Relaxed structures: Mn3Fe6PdNi2

In Mn3Fe6PdNi2, one Ni atom in 8 (next to 8 Fe and 4 Mn) was replaced by Co or Ge. All runs used one cell of 48 atoms, in which the atoms and the lattice relaxed.

Mn3Fe6PdNi2 (P4mm), spin-polarized, relaxed in r2SCAN:
{"group": "P4mm", "cell": {"a": 3.664, "c": 11.33}, "sites": [["Fe", "2c", 0, 0.5, 0.3353], ["Fe", "2c", 0, 0.5, 0.6691], ["Fe", "2c", 0, 0.5, 0.9954], ["Mn", "1a", 0, 0, 0.1655], ["Mn", "1a", 0, 0, 0.5036], ["Mn", "1b", 0.5, 0.5, 0.1645], ["Ni", "1b", 0.5, 0.5, 0.5029], ["Ni", "1b", 0.5, 0.5, 0.8326], ["Pd", "1a", 0, 0, 0.8313]]}

Mn3Fe6PdNi2 (P4mm), spin-polarized, relaxed in PBEsol (doubtful):
{"group": "P4mm", "cell": {"a": 3.494, "c": 10.897}, "sites": [["Fe", "2c", 0, 0.5, 0.0071], ["Fe", "2c", 0, 0.5, 0.3331], ["Fe", "2c", 0, 0.5, 0.66], ["Mn", "1a", 0, 0, 0.179], ["Mn", "1b", 0.5, 0.5, 0.1753], ["Mn", "1b", 0.5, 0.5, 0.485], ["Ni", "1a", 0, 0, 0.4916], ["Ni", "1a", 0, 0, 0.8336], ["Pd", "1b", 0.5, 0.5, 0.8352]]}

Co substituting for Ni (next to 8 Fe and 4 Mn) in Mn3Fe6PdNi2 (P4mm), 1 in 8, spin-polarized, relaxed in r2SCAN:
{"group": "I4mm", "cell": {"a": 7.374, "c": 22.436}, "sites": [["Co", "2a", 0, 0, 0.2484], ["Fe", "8d", 0, 0.2488, 0.6642], ["Fe", "8d", 0, 0.2489, 0.3301], ["Fe", "8d", 0, 0.2493, 0.8335], ["Fe", "8d", 0, 0.2496, 0.5025], ["Fe", "8d", 0, 0.2506, 0.0022], ["Fe", "8d", 0, 0.2515, 0.1676], ["Mn", "2a", 0, 0, 0.4163], ["Mn", "2a", 0, 0, 0.9186], ["Mn", "4b", 0, 0.5, 0.4176], ["Mn", "8c", 0.2419, 0.2419, 0.7483], ["Mn", "8c", 0.2486, 0.2486, 0.4167], ["Ni", "2a", 0, 0, 0.0851], ["Ni", "2a", 0, 0, 0.5827], ["Ni", "2a", 0, 0, 0.7486], ["Ni", "4b", 0, 0.5, 0.0842], ["Ni", "4b", 0, 0.5, 0.2491], ["Pd", "8c", 0.2483, 0.2483, 0.0845]]}

Co substituting for Ni (next to 8 Fe and 4 Mn) in Mn3Fe6PdNi2 (P4mm), 1 in 8, spin-polarized, relaxed in PBEsol (doubtful):
{"group": "I4mm", "cell": {"a": 6.981, "c": 21.807}, "sites": [["Co", "2a", 0, 0, 0.2551], ["Fe", "8d", 0, 0.2488, 0.3329], ["Fe", "8d", 0, 0.249, 0.17], ["Fe", "8d", 0, 0.2495, 0.9965], ["Fe", "8d", 0, 0.2504, 0.6701], ["Fe", "8d", 0, 0.2504, 0.4966], ["Fe", "8d", 0, 0.2505, 0.8331], ["Mn", "2a", 0, 0, 0.411], ["Mn", "2a", 0, 0, 0.9101], ["Mn", "4b", 0, 0.5, 0.4109], ["Mn", "8c", 0.2489, 0.2489, 0.2573], ["Mn", "8c", 0.25, 0.25, 0.9124], ["Ni", "2a", 0, 0, 0.0836], ["Ni", "2a", 0, 0, 0.5835], ["Ni", "2a", 0, 0, 0.754], ["Ni", "4b", 0, 0.5, 0.0836], ["Ni", "4b", 0, 0.5, 0.2541], ["Pd", "8c", 0.2499, 0.2499, 0.5825]]}

Ge substituting for Ni (next to 8 Fe and 4 Mn) in Mn3Fe6PdNi2 (P4mm), 1 in 8, spin-polarized, relaxed in r2SCAN:
{"group": "I4mm", "cell": {"a": 7.341, "c": 22.715}, "sites": [["Fe", "8d", 0, 0.2484, 0.6642], ["Fe", "8d", 0, 0.2488, 0.8332], ["Fe", "8d", 0, 0.2495, 0.0023], ["Fe", "8d", 0, 0.2501, 0.5025], ["Fe", "8d", 0, 0.2517, 0.3324], ["Fe", "8d", 0, 0.2534, 0.1654], ["Ge", "2a", 0, 0, 0.2487], ["Mn", "2a", 0, 0, 0.4177], ["Mn", "2a", 0, 0, 0.9183], ["Mn", "4b", 0, 0.5, 0.4187], ["Mn", "8c", 0.2442, 0.2442, 0.748], ["Mn", "8c", 0.2495, 0.2495, 0.4178], ["Ni", "2a", 0, 0, 0.0843], ["Ni", "2a", 0, 0, 0.5826], ["Ni", "2a", 0, 0, 0.7481], ["Ni", "4b", 0, 0.5, 0.0832], ["Ni", "4b", 0, 0.5, 0.2486], ["Pd", "8c", 0.2493, 0.2493, 0.0839]]}

Ge substituting for Ni (next to 8 Fe and 4 Mn) in Mn3Fe6PdNi2 (P4mm), 1 in 8, spin-polarized, relaxed in PBEsol (doubtful):
{"group": "I4mm", "cell": {"a": 7.007, "c": 21.571}, "sites": [["Fe", "8d", 0, 0.2492, 0.6704], ["Fe", "8d", 0, 0.2493, 0.4955], ["Fe", "8d", 0, 0.2507, 0.8343], ["Fe", "8d", 0, 0.2507, 0.9952], ["Fe", "8d", 0, 0.2522, 0.1702], ["Fe", "8d", 0, 0.2551, 0.3354], ["Ge", "2a", 0, 0, 0.2546], ["Mn", "2a", 0, 0, 0.411], ["Mn", "2a", 0, 0, 0.9114], ["Mn", "4b", 0, 0.5, 0.4119], ["Mn", "8c", 0.2465, 0.2465, 0.7561], ["Mn", "8c", 0.2497, 0.2497, 0.9126], ["Ni", "2a", 0, 0, 0.0815], ["Ni", "2a", 0, 0, 0.5822], ["Ni", "2a", 0, 0, 0.7537], ["Ni", "4b", 0, 0.5, 0.0827], ["Ni", "4b", 0, 0.5, 0.2535], ["Pd", "8c", 0.2499, 0.2499, 0.0825]]}
